Relaxed structures: GaAl2N3

One point defect at a time was put into GaAl2N3: N vacancy (site 4 of 6); Ga vacancy (site 2 of 2); Cu interstitial. The perfect cell has 24 atoms. Its lattice was held, and the atoms relaxed.

A neutral N vacancy (site 4 of 6) in GaAl2N3 (Cm), 24-atom cell, spin-polarized, relaxed in PBEsol (VASP):
23
Lattice="-0.0012 -3.1352 5.0611 0.0012 -3.1352 -5.0611 8.1415 1.5676 -0.0019" pbc="T T T"
N 1.821 -3.135 -3.093
Al 3.651 -3.124 -2.554
Al 0.913 -1.569 -2.52
Al 6.293 -1.568 -2.537
N 0.899 -4.704 -0.636
N 3.663 -3.129 -0.635
N 0.903 -1.567 -0.629
N 6.293 -1.567 -0.64
N 3.664 -0.004 -0.634
Al 4.503 -4.702 0.009
Ga 1.826 -3.14 0.013
Ga 7.219 -3.135 0.011
Al 4.524 -1.567 -0.021
Ga 1.828 0.005 0.013
Ga 7.221 0 0.01
N 4.529 -1.569 1.889
N 1.817 -3.137 1.968
N 7.234 -3.136 1.968
N 7.231 0 1.966
Al 3.646 -3.145 2.508
Al 0.906 -1.566 2.537
Al 6.313 -1.568 2.531
N 6.279 -1.568 4.44

A neutral Cu interstitial in GaAl2N3 (Cm), 24-atom cell, relaxed in PBEsol (VASP):
25
Lattice="-0.0012 -3.1352 5.0611 0.0012 -3.1352 -5.0611 8.1415 1.5676 -0.0019" pbc="T T T"
Cu 8.095 -1.568 -3.768
N 4.485 -1.574 -3.166
N 1.865 -3.136 -3.09
Al 3.639 -3.144 -2.52
Al 6.205 -1.569 -2.463
Al 0.969 -1.497 -2.508
N 0.968 -4.669 -0.674
N 0.962 -1.602 -0.679
N 3.685 -0.003 -0.661
N 3.696 -3.131 -0.625
N 6.266 -1.566 -0.602
Ga 7.213 -3.144 -0.131
Ga 7.216 0.008 -0.133
Al 4.502 -4.706 -0.009
Ga 1.866 -3.132 -0.025
Al 4.499 -1.563 0.004
Ga 1.879 -0.004 -0.05
N 1.854 -3.134 1.929
N 4.486 -1.56 1.877
N 7.205 -3.104 2.056
N 7.209 -0.031 2.061
Al 3.647 -3.125 2.505
Al 6.269 -1.567 2.489
Al 0.969 -1.637 2.559
N 6.195 -1.572 4.348
